GeSi3C3Sn (P3m1)

The starting structure is that of SiC (P6_3mc), with 1/4 of the Si replaced by Sn and 1/4 of the C replaced by Ge in one ordered arrangement.

Method
Structure relaxed by PBE in a DFT program. Relaxed separately: the machine-learned potential PET-OMat-S.

Computing times, on virtual CPUs of a shared Intel Xeon (Granite Rapids) server
Method | k-points | One run
PBE | 12×12×3 | 50 s on 1 CPU
r2SCAN | 12×12×3 | 43 s on 1 CPU
PET-OMat-S | n/a | under 1 s on 1 CPU
One run is the wall time to compute the 8-atom cell from scratch, at fixed geometry with those k-points, plus any analysis of its bands, orbitals and charges, which differs between methods.

The density of states is a broadened average over interpolated bands, and can be 20% or more from the value at the Fermi level itself. PBE: This metal's shear constants change too much with the k-mesh or smearing to give. The formation energy's elemental references include diamond-cubic C.

Properties
Property | PBE | PET-OMat-S
Formation energy (eV/atom) | 0.393 | 0.370
Volume per atom (Å³) | 14.34 | 14.24
Bulk modulus (GPa) | 129 | 130
Density of states at E_F (states/eV per atom) | 0.15 | n/a
Highest phonon at Γ (cm⁻¹) | 785 | 794

It has no band gap in PBE.

Stability
At 0 K, PBE finds no imaginary vibration at the zone centre. In PBE it is unstable against its elements.

Structure
The crystal is trigonal, P3m1 (No. 156), with a = 3.396 Å, c = 11.479 Å. Its sites are C 1c (2/3, 1/3, 0.2664), 1b (1/3, 2/3, 0.7458), 1a (0, 0, 0.4781); Si 1c (2/3, 1/3, 0.0999), 1a (0, 0, 0.3155), 1a (0, 0, 0.7921); Ge 1a (0, 0, 0); Sn 1b (1/3, 2/3, 0.5503).